Relaxed structures: WMoAl10

A uniaxial stress strained WMoAl10 along [1-100]. Positive strain is tensile. The atoms and the rest of the lattice relaxed, so that the only stress is the imposed one.

WMoAl10 (P312), -0.75% uniaxial strain along [1-100], relaxed in r2SCAN (VASP):
{"group": "C2", "cell": {"a": 4.873, "b": 8.363, "c": 8.841, "beta": 90.0}, "sites": [["Al", "2a", 0, 0.3334, 0], ["Al", "2a", 0, 0.9998, 0], ["Al", "2b", 0, 0.0002, 0.5], ["Al", "2b", 0, 0.6666, 0.5], ["Al", "4c", 0.1641, 0.4998, 0.2498], ["Al", "4c", 0.1698, 0.1685, 0.25], ["Al", "4c", 0.1704, 0.8317, 0.2496], ["Mo", "2a", 0, 0.6667, 0], ["W", "2b", 0, 0.3333, 0.5]]}

WMoAl10 (P312), -0.75% uniaxial strain along [1-100], relaxed in LDA (VASP):
{"group": "C2", "cell": {"a": 4.855, "b": 8.334, "c": 8.787, "beta": 90.0}, "sites": [["Al", "2a", 0, 0.3334, 0], ["Al", "2a", 0, 0.9997, 0], ["Al", "2b", 0, 0.0003, 0.5], ["Al", "2b", 0, 0.6666, 0.5], ["Al", "4c", 0.1627, 0.4999, 0.2496], ["Al", "4c", 0.1704, 0.1691, 0.2498], ["Al", "4c", 0.1707, 0.831, 0.2494], ["Mo", "2a", 0, 0.6667, 0], ["W", "2b", 0, 0.3333, 0.5]]}

WMoAl10 (P312), +0.75% uniaxial strain along [1-100], relaxed in r2SCAN (VASP):
{"group": "C2", "cell": {"a": 4.858, "b": 8.489, "c": 8.82, "beta": 90.0}, "sites": [["Al", "2a", 0, 0.6667, 0], ["Al", "2a", 0, 0.9998, 0], ["Al", "2b", 0, 0.0002, 0.5], ["Al", "2b", 0, 0.3333, 0.5], ["Al", "4c", 0.1614, 0.5002, 0.7502], ["Al", "4c", 0.1669, 0.831, 0.7504], ["Al", "4c", 0.1675, 0.1688, 0.7501], ["Mo", "2a", 0, 0.3334, 0], ["W", "2b", 0, 0.6667, 0.5]]}

WMoAl10 (P312), +0.75% uniaxial strain along [1-100], relaxed in LDA (VASP):
{"group": "C2", "cell": {"a": 4.841, "b": 8.46, "c": 8.765, "beta": 90.0}, "sites": [["Al", "2a", 0, 0.6668, 0], ["Al", "2a", 0, 0.9997, 0], ["Al", "2b", 0, 0.0003, 0.5], ["Al", "2b", 0, 0.3332, 0.5], ["Al", "4c", 0.1603, 0.5001, 0.7504], ["Al", "4c", 0.1678, 0.8304, 0.7505], ["Al", "4c", 0.1682, 0.1694, 0.7502], ["Mo", "2a", 0, 0.3334, 0], ["W", "2b", 0, 0.6667, 0.5]]}

WMoAl10 (P312), +1.5% uniaxial strain along [1-100], relaxed in r2SCAN (VASP):
{"group": "C2", "cell": {"a": 4.85, "b": 8.553, "c": 8.809, "beta": 90.0}, "sites": [["Al", "2a", 0, 0.6669, 0], ["Al", "2a", 0, 0.9995, 0], ["Al", "2b", 0, 0.0005, 0.5], ["Al", "2b", 0, 0.3331, 0.5], ["Al", "4c", 0.16, 0.5002, 0.7502], ["Al", "4c", 0.1655, 0.8308, 0.7506], ["Al", "4c", 0.1661, 0.169, 0.7499], ["Mo", "2a", 0, 0.3334, 0], ["W", "2b", 0, 0.6666, 0.5]]}

WMoAl10 (P312), +1.5% uniaxial strain along [1-100], relaxed in LDA (VASP):
{"group": "C2", "cell": {"a": 4.833, "b": 8.523, "c": 8.754, "beta": 90.0}, "sites": [["Al", "2a", 0, 0.6669, 0], ["Al", "2a", 0, 0.9994, 0], ["Al", "2b", 0, 0.0006, 0.5], ["Al", "2b", 0, 0.3331, 0.5], ["Al", "4c", 0.159, 0.5001, 0.7504], ["Al", "4c", 0.1665, 0.8302, 0.7507], ["Al", "4c", 0.1668, 0.1697, 0.7501], ["Mo", "2a", 0, 0.3334, 0], ["W", "2b", 0, 0.6666, 0.5]]}

WMoAl10 (P312), +1.5% uniaxial strain along [1-100], other dimensions held, relaxed in r2SCAN (VASP):
{"group": "C2", "cell": {"a": 4.865, "b": 8.553, "c": 8.831, "beta": 90.0}, "sites": [["Al", "2a", 0, 0.0004, 0], ["Al", "2a", 0, 0.3332, 0], ["Al", "2b", 0, 0.6668, 0.5], ["Al", "2b", 0, 0.9996, 0.5], ["Al", "4c", 0.1603, 0.4998, 0.2498], ["Al", "4c", 0.1662, 0.1692, 0.2495], ["Al", "4c", 0.1668, 0.831, 0.25], ["Mo", "2a", 0, 0.6666, 0], ["W", "2b", 0, 0.3334, 0.5]]}

WMoAl10 (P312), +1.5% uniaxial strain along [1-100], other dimensions held, relaxed in LDA (VASP):
{"group": "C2", "cell": {"a": 4.848, "b": 8.523, "c": 8.776, "beta": 90.0}, "sites": [["Al", "2a", 0, 0.0006, 0], ["Al", "2a", 0, 0.3331, 0], ["Al", "2b", 0, 0.6669, 0.5], ["Al", "2b", 0, 0.9995, 0.5], ["Al", "4c", 0.1592, 0.4999, 0.2496], ["Al", "4c", 0.1672, 0.1699, 0.2494], ["Al", "4c", 0.1675, 0.8302, 0.2498], ["Mo", "2a", 0, 0.6666, 0], ["W", "2b", 0, 0.3334, 0.5]]}
